Relaxed structures: CaAg6Sn2

In CaAg6Sn2, every Sn atom was replaced by Ga, Ge, Sb or Pb. Each began in the structure of CaAg6Sn2, and the atoms and the lattice relaxed within its symmetry.

CaAg6Sn2 (P4/mmm), relaxed in r2SCAN (our DFT code):
{"group": "P4/mmm", "cell": {"a": 4.559, "c": 9.281}, "sites": [["Ag", "1b", 0, 0, 0.5], ["Ag", "1d", 0.5, 0.5, 0.5], ["Ag", "4i", 0, 0.5, 0.3163], ["Ca", "1a", 0, 0, 0], ["Sn", "2h", 0.5, 0.5, 0.1491]]}

CaAg6Sn2 (P4/mmm), relaxed in LDA (VASP):
{"group": "P4/mmm", "cell": {"a": 4.44, "c": 9.128}, "sites": [["Ag", "1b", 0, 0, 0.5], ["Ag", "1d", 0.5, 0.5, 0.5], ["Ag", "4i", 0, 0.5, 0.3168], ["Ca", "1a", 0, 0, 0], ["Sn", "2h", 0.5, 0.5, 0.1495]]}

CaAg6Sn2 (P4/mmm), relaxed in r2SCAN+SOC (our DFT code):
{"group": "P4/mmm", "cell": {"a": 4.554, "c": 9.285}, "sites": [["Ag", "1b", 0, 0, 0.5], ["Ag", "1d", 0.5, 0.5, 0.5], ["Ag", "4i", 0, 0.5, 0.3163], ["Ca", "1a", 0, 0, 0], ["Sn", "2h", 0.5, 0.5, 0.1489]]}

CaAg6Sn2 (P4/mmm), relaxed in r2SCAN-L (VASP):
{"group": "P4/mmm", "cell": {"a": 4.567, "c": 9.412}, "sites": [["Ag", "1b", 0, 0, 0.5], ["Ag", "1d", 0.5, 0.5, 0.5], ["Ag", "4i", 0, 0.5, 0.3155], ["Ca", "1a", 0, 0, 0], ["Sn", "2h", 0.5, 0.5, 0.1472]]}

CaAg6Sn2 (P4/mmm), relaxed in HSE06 (our DFT code):
{"group": "P4/mmm", "cell": {"a": 4.605, "c": 9.258}, "sites": [["Ag", "1b", 0, 0, 0.5], ["Ag", "1d", 0.5, 0.5, 0.5], ["Ag", "4i", 0, 0.5, 0.3143], ["Ca", "1a", 0, 0, 0], ["Sn", "2h", 0.5, 0.5, 0.1493]]}

CaAg6Sn2 (P4/mmm), relaxed in HSEsol+SOC (our DFT code):
{"group": "P4/mmm", "cell": {"a": 4.537, "c": 9.121}, "sites": [["Ag", "1b", 0, 0, 0.5], ["Ag", "1d", 0.5, 0.5, 0.5], ["Ag", "4i", 0, 0.5, 0.3158], ["Ca", "1a", 0, 0, 0], ["Sn", "2h", 0.5, 0.5, 0.15]]}

CaAg6Sn2 (P4/mmm), relaxed in WC (SIESTA):
{"group": "P4/mmm", "cell": {"a": 4.53, "c": 9.263}, "sites": [["Ag", "1b", 0, 0, 0.5], ["Ag", "1d", 0.5, 0.5, 0.5], ["Ag", "4i", 0, 0.5, 0.3173], ["Ca", "1a", 0, 0, 0], ["Sn", "2h", 0.5, 0.5, 0.1486]]}

CaAg6Ga2 (P4/mmm), relaxed in PBEsol (our DFT code):
{"group": "P4/mmm", "cell": {"a": 4.146, "c": 9.582}, "sites": [["Ag", "1b", 0, 0, 0.5], ["Ag", "1d", 0.5, 0.5, 0.5], ["Ag", "4i", 0, 0.5, 0.2923], ["Ca", "1a", 0, 0, 0], ["Ga", "2h", 0.5, 0.5, 0.1294]]}

CaAg6Ga2 (P4/mmm), relaxed in r2SCAN+SOC (our DFT code):
{"group": "P4/mmm", "cell": {"a": 4.19, "c": 9.673}, "sites": [["Ag", "1b", 0, 0, 0.5], ["Ag", "1d", 0.5, 0.5, 0.5], ["Ag", "4i", 0, 0.5, 0.2915], ["Ca", "1a", 0, 0, 0], ["Ga", "2h", 0.5, 0.5, 0.1289]]}

CaAg6Ga2 (P4/mmm), relaxed in r2SCAN-L (VASP):
{"group": "P4/mmm", "cell": {"a": 4.209, "c": 9.755}, "sites": [["Ag", "1b", 0, 0, 0.5], ["Ag", "1d", 0.5, 0.5, 0.5], ["Ag", "4i", 0, 0.5, 0.2904], ["Ca", "1a", 0, 0, 0], ["Ga", "2h", 0.5, 0.5, 0.1267]]}

CaAg6Ga2 (P4/mmm), relaxed in HSE06 (our DFT code):
{"group": "P4/mmm", "cell": {"a": 4.228, "c": 9.76}, "sites": [["Ag", "1b", 0, 0, 0.5], ["Ag", "1d", 0.5, 0.5, 0.5], ["Ag", "4i", 0, 0.5, 0.2912], ["Ca", "1a", 0, 0, 0], ["Ga", "2h", 0.5, 0.5, 0.1285]]}

CaAg6Ga2 (P4/mmm), relaxed in HSEsol+SOC (our DFT code):
{"group": "P4/mmm", "cell": {"a": 4.16, "c": 9.62}, "sites": [["Ag", "1b", 0, 0, 0.5], ["Ag", "1d", 0.5, 0.5, 0.5], ["Ag", "4i", 0, 0.5, 0.2922], ["Ca", "1a", 0, 0, 0], ["Ga", "2h", 0.5, 0.5, 0.1291]]}

CaAg6Ga2 (P4/mmm), relaxed in WC (SIESTA):
{"group": "P4/mmm", "cell": {"a": 4.176, "c": 9.626}, "sites": [["Ag", "1b", 0, 0, 0.5], ["Ag", "1d", 0.5, 0.5, 0.5], ["Ag", "4i", 0, 0.5, 0.2926], ["Ca", "1a", 0, 0, 0], ["Ga", "2h", 0.5, 0.5, 0.129]]}

CaAg6Ge2 (P4/mmm), relaxed in PBEsol (our DFT code):
{"group": "P4/mmm", "cell": {"a": 4.317, "c": 8.922}, "sites": [["Ag", "1b", 0, 0, 0.5], ["Ag", "1d", 0.5, 0.5, 0.5], ["Ag", "4i", 0, 0.5, 0.2937], ["Ca", "1a", 0, 0, 0], ["Ge", "2h", 0.5, 0.5, 0.1349]]}

CaAg6Ge2 (P4/mmm), relaxed in r2SCAN+SOC (our DFT code):
{"group": "P4/mmm", "cell": {"a": 4.355, "c": 9.043}, "sites": [["Ag", "1b", 0, 0, 0.5], ["Ag", "1d", 0.5, 0.5, 0.5], ["Ag", "4i", 0, 0.5, 0.2936], ["Ca", "1a", 0, 0, 0], ["Ge", "2h", 0.5, 0.5, 0.1331]]}

CaAg6Ge2 (P4/mmm), relaxed in r2SCAN-L (VASP):
{"group": "P4/mmm", "cell": {"a": 4.365, "c": 9.184}, "sites": [["Ag", "1b", 0, 0, 0.5], ["Ag", "1d", 0.5, 0.5, 0.5], ["Ag", "4i", 0, 0.5, 0.2929], ["Ca", "1a", 0, 0, 0], ["Ge", "2h", 0.5, 0.5, 0.1314]]}

CaAg6Ge2 (P4/mmm), relaxed in HSE06 (our DFT code):
{"group": "P4/mmm", "cell": {"a": 4.404, "c": 9.028}, "sites": [["Ag", "1b", 0, 0, 0.5], ["Ag", "1d", 0.5, 0.5, 0.5], ["Ag", "4i", 0, 0.5, 0.292], ["Ca", "1a", 0, 0, 0], ["Ge", "2h", 0.5, 0.5, 0.1338]]}

CaAg6Ge2 (P4/mmm), relaxed in HSEsol+SOC (our DFT code):
{"group": "P4/mmm", "cell": {"a": 4.337, "c": 8.904}, "sites": [["Ag", "1b", 0, 0, 0.5], ["Ag", "1d", 0.5, 0.5, 0.5], ["Ag", "4i", 0, 0.5, 0.2933], ["Ca", "1a", 0, 0, 0], ["Ge", "2h", 0.5, 0.5, 0.1345]]}

CaAg6Ge2 (P4/mmm), relaxed in WC (SIESTA):
{"group": "P4/mmm", "cell": {"a": 4.353, "c": 8.964}, "sites": [["Ag", "1b", 0, 0, 0.5], ["Ag", "1d", 0.5, 0.5, 0.5], ["Ag", "4i", 0, 0.5, 0.2948], ["Ca", "1a", 0, 0, 0], ["Ge", "2h", 0.5, 0.5, 0.1351]]}

CaAg6Sb2 (P4/mmm), relaxed in PBEsol (our DFT code):
{"group": "P4/mmm", "cell": {"a": 4.206, "c": 10.55}, "sites": [["Ag", "1b", 0, 0, 0.5], ["Ag", "1d", 0.5, 0.5, 0.5], ["Ag", "4i", 0, 0.5, 0.3173], ["Ca", "1a", 0, 0, 0], ["Sb", "2h", 0.5, 0.5, 0.1405]]}

CaAg6Sb2 (P4/mmm), relaxed in r2SCAN+SOC (our DFT code):
{"group": "P4/mmm", "cell": {"a": 4.269, "c": 10.665}, "sites": [["Ag", "1b", 0, 0, 0.5], ["Ag", "1d", 0.5, 0.5, 0.5], ["Ag", "4i", 0, 0.5, 0.3186], ["Ca", "1a", 0, 0, 0], ["Sb", "2h", 0.5, 0.5, 0.141]]}

CaAg6Sb2 (P4/mmm), relaxed in r2SCAN-L (VASP):
{"group": "P4/mmm", "cell": {"a": 4.277, "c": 10.779}, "sites": [["Ag", "1b", 0, 0, 0.5], ["Ag", "1d", 0.5, 0.5, 0.5], ["Ag", "4i", 0, 0.5, 0.3173], ["Ca", "1a", 0, 0, 0], ["Sb", "2h", 0.5, 0.5, 0.1388]]}

CaAg6Sb2 (P4/mmm), relaxed in HSE06 (our DFT code):
{"group": "P4/mmm", "cell": {"a": 4.319, "c": 10.598}, "sites": [["Ag", "1b", 0, 0, 0.5], ["Ag", "1d", 0.5, 0.5, 0.5], ["Ag", "4i", 0, 0.5, 0.3151], ["Ca", "1a", 0, 0, 0], ["Sb", "2h", 0.5, 0.5, 0.1412]]}

CaAg6Sb2 (P4/mmm), relaxed in HSEsol+SOC (our DFT code):
{"group": "P4/mmm", "cell": {"a": 4.244, "c": 10.487}, "sites": [["Ag", "1b", 0, 0, 0.5], ["Ag", "1d", 0.5, 0.5, 0.5], ["Ag", "4i", 0, 0.5, 0.3165], ["Ca", "1a", 0, 0, 0], ["Sb", "2h", 0.5, 0.5, 0.1415]]}

CaAg6Sb2 (P4/mmm), relaxed in WC (SIESTA):
{"group": "P4/mmm", "cell": {"a": 4.239, "c": 10.626}, "sites": [["Ag", "1b", 0, 0, 0.5], ["Ag", "1d", 0.5, 0.5, 0.5], ["Ag", "4i", 0, 0.5, 0.3187], ["Ca", "1a", 0, 0, 0], ["Sb", "2h", 0.5, 0.5, 0.1398]]}

CaAg6Pb2 (P4/mmm), unstable to distortion according to a learned potential, relaxed in PBEsol (our DFT code):
{"group": "P4/mmm", "cell": {"a": 4.118, "c": 11.391}, "sites": [["Ag", "1b", 0, 0, 0.5], ["Ag", "1d", 0.5, 0.5, 0.5], ["Ag", "4i", 0, 0.5, 0.3262], ["Ca", "1a", 0, 0, 0], ["Pb", "2h", 0.5, 0.5, 0.1467]]}

CaAg6Pb2 (P4/mmm), unstable to distortion according to a learned potential, relaxed in LDA (VASP):
{"group": "P4/mmm", "cell": {"a": 4.059, "c": 11.292}, "sites": [["Ag", "1b", 0, 0, 0.5], ["Ag", "1d", 0.5, 0.5, 0.5], ["Ag", "4i", 0, 0.5, 0.3264], ["Ca", "1a", 0, 0, 0], ["Pb", "2h", 0.5, 0.5, 0.1472]]}

CaAg6Pb2 (P4/mmm), unstable to distortion according to a learned potential, relaxed in r2SCAN+SOC (our DFT code):
{"group": "P4/mmm", "cell": {"a": 4.189, "c": 11.352}, "sites": [["Ag", "1b", 0, 0, 0.5], ["Ag", "1d", 0.5, 0.5, 0.5], ["Ag", "4i", 0, 0.5, 0.3249], ["Ca", "1a", 0, 0, 0], ["Pb", "2h", 0.5, 0.5, 0.1439]]}

CaAg6Pb2 (P4/mmm), unstable to distortion according to a learned potential, relaxed in HSE06 (our DFT code):
{"group": "P4/mmm", "cell": {"a": 4.225, "c": 11.439}, "sites": [["Ag", "1b", 0, 0, 0.5], ["Ag", "1d", 0.5, 0.5, 0.5], ["Ag", "4i", 0, 0.5, 0.3238], ["Ca", "1a", 0, 0, 0], ["Pb", "2h", 0.5, 0.5, 0.1438]]}

CaAg6Pb2 (P4/mmm), unstable to distortion according to a learned potential, relaxed in HSEsol+SOC (our DFT code):
{"group": "P4/mmm", "cell": {"a": 4.163, "c": 11.175}, "sites": [["Ag", "1b", 0, 0, 0.5], ["Ag", "1d", 0.5, 0.5, 0.5], ["Ag", "4i", 0, 0.5, 0.3232], ["Ca", "1a", 0, 0, 0], ["Pb", "2h", 0.5, 0.5, 0.1433]]}

CaAg6Pb2 (P4/mmm), unstable to distortion according to a learned potential, relaxed in WC (SIESTA):
{"group": "P4/mmm", "cell": {"a": 4.151, "c": 11.432}, "sites": [["Ag", "1b", 0, 0, 0.5], ["Ag", "1d", 0.5, 0.5, 0.5], ["Ag", "4i", 0, 0.5, 0.3263], ["Ca", "1a", 0, 0, 0], ["Pb", "2h", 0.5, 0.5, 0.1443]]}

CaAg6Ge2 (P4/mmm), held on the lattice of CaAg6Sn2, relaxed in r2SCAN (our DFT code):
{"group": "P4/mmm", "cell": {"a": 4.559, "c": 9.281}, "sites": [["Ag", "1b", 0, 0, 0.5], ["Ag", "1d", 0.5, 0.5, 0.5], ["Ag", "4i", 0, 0.5, 0.2968], ["Ca", "1a", 0, 0, 0], ["Ge", "2h", 0.5, 0.5, 0.136]]}

CaAg6Ge2 (P4/mmm), held on the lattice of CaAg6Sn2, relaxed in PBEsol (our DFT code):
{"group": "P4/mmm", "cell": {"a": 4.505, "c": 9.191}, "sites": [["Ag", "1b", 0, 0, 0.5], ["Ag", "1d", 0.5, 0.5, 0.5], ["Ag", "4i", 0, 0.5, 0.2976], ["Ca", "1a", 0, 0, 0], ["Ge", "2h", 0.5, 0.5, 0.1385]]}

CaAg6Ge2 (P4/mmm), held on the lattice of CaAg6Sn2, relaxed in r2SCAN+SOC (our DFT code):
{"group": "P4/mmm", "cell": {"a": 4.554, "c": 9.285}, "sites": [["Ag", "1b", 0, 0, 0.5], ["Ag", "1d", 0.5, 0.5, 0.5], ["Ag", "4i", 0, 0.5, 0.2969], ["Ca", "1a", 0, 0, 0], ["Ge", "2h", 0.5, 0.5, 0.136]]}

CaAg6Ge2 (P4/mmm), held on the lattice of CaAg6Sn2, relaxed in r2SCAN-L (VASP):
{"group": "P4/mmm", "cell": {"a": 4.567, "c": 9.414}, "sites": [["Ag", "1b", 0, 0, 0.5], ["Ag", "1d", 0.5, 0.5, 0.5], ["Ag", "4i", 0, 0.5, 0.2958], ["Ca", "1a", 0, 0, 0], ["Ge", "2h", 0.5, 0.5, 0.134]]}

CaAg6Ge2 (P4/mmm), held on the lattice of CaAg6Sn2, relaxed in HSE06 (our DFT code):
{"group": "P4/mmm", "cell": {"a": 4.605, "c": 9.258}, "sites": [["Ag", "1b", 0, 0, 0.5], ["Ag", "1d", 0.5, 0.5, 0.5], ["Ag", "4i", 0, 0.5, 0.2934], ["Ca", "1a", 0, 0, 0], ["Ge", "2h", 0.5, 0.5, 0.136]]}

CaAg6Ge2 (P4/mmm), held on the lattice of CaAg6Sn2, relaxed in HSEsol+SOC (our DFT code):
{"group": "P4/mmm", "cell": {"a": 4.536, "c": 9.124}, "sites": [["Ag", "1b", 0, 0, 0.5], ["Ag", "1d", 0.5, 0.5, 0.5], ["Ag", "4i", 0, 0.5, 0.2963], ["Ca", "1a", 0, 0, 0], ["Ge", "2h", 0.5, 0.5, 0.1375]]}

CaAg6Ge2 (P4/mmm), held on the lattice of CaAg6Sn2, relaxed in WC (SIESTA):
{"group": "P4/mmm", "cell": {"a": 4.53, "c": 9.263}, "sites": [["Ag", "1b", 0, 0, 0.5], ["Ag", "1d", 0.5, 0.5, 0.5], ["Ag", "4i", 0, 0.5, 0.2986], ["Ca", "1a", 0, 0, 0], ["Ge", "2h", 0.5, 0.5, 0.1377]]}
